Crystal record: Rb4HI2Cl (Cmmm)

Rb4HI2Cl was built from Rb4HCl3 (Cmmm) by replacing 66.7% of the Cl by I in an ordered pattern.

The geometry is from r2SCAN (our DFT code, 500 eV cutoff) under symmetry constraints. Single-point runs followed with the hybrid HSE06 (our DFT code). Values from PBEsol (our DFT code) follow a separate relaxation.

Computing times, on virtual CPUs of a shared Intel Xeon server
Method | k-points | One run
r2SCAN (our DFT code) | 3×3×5 | 1.9 min on 1 CPU
PBEsol (our DFT code) | 3×3×5 | 65 s on 1 CPU
rSCAN (Quantum ESPRESSO) | 3×3×5 | not given
HSE06 (our DFT code) | 2×2×3 | 2.3 min on 1 CPU
One run is the wall time to compute the 8-atom cell from scratch, at fixed geometry with those k-points, plus any analysis of its bands, orbitals and charges, which differs between methods.

A machine-learned potential finds that this structure, once disturbed, distorts and gains at least 8 meV per atom. Spin-orbit coupling is left out of the properties listed below, though the crystal holds I. The formation energy's elemental references include the I2 molecule.

The crystal is orthorhombic (Cmmm). Its primitive cell in JSON:
{"lattice_angstrom": [[5.0029, -7.1406, 0.0], [5.0029, 7.1406, 0.0], [0.0, 0.0, 4.9722]], "species": ["H", "Cl", "I", "I", "Rb", "Rb", "Rb", "Rb"], "fractional": [[0.5, 0.5, 0.5], [0.0, 0.0, 0.5], [0.0, 0.5, 0.0], [0.5, 0.0, 0.0], [0.2219, 0.2219, 0.0], [0.7781, 0.7781, 0.0], [0.7065, 0.2935, 0.5], [0.2935, 0.7065, 0.5]]}

Method | Band gap (eV) | Formation energy (eV/atom) | Volume per atom (Å³) | Bulk modulus (GPa)
r2SCAN | 3.57 | −1.470 | 44.41 | n/a
HSE06 | 4.02 | n/a | n/a | n/a
PBEsol | 3.09 | −1.298 | 42.65 | 11

In r2SCAN the gap is indirect; the valence edge is mainly H s; the conduction edge is mainly Rb s.

At 0 K, r2SCAN finds it unstable, with imaginary vibration at the zone centre (down to 80i cm⁻¹).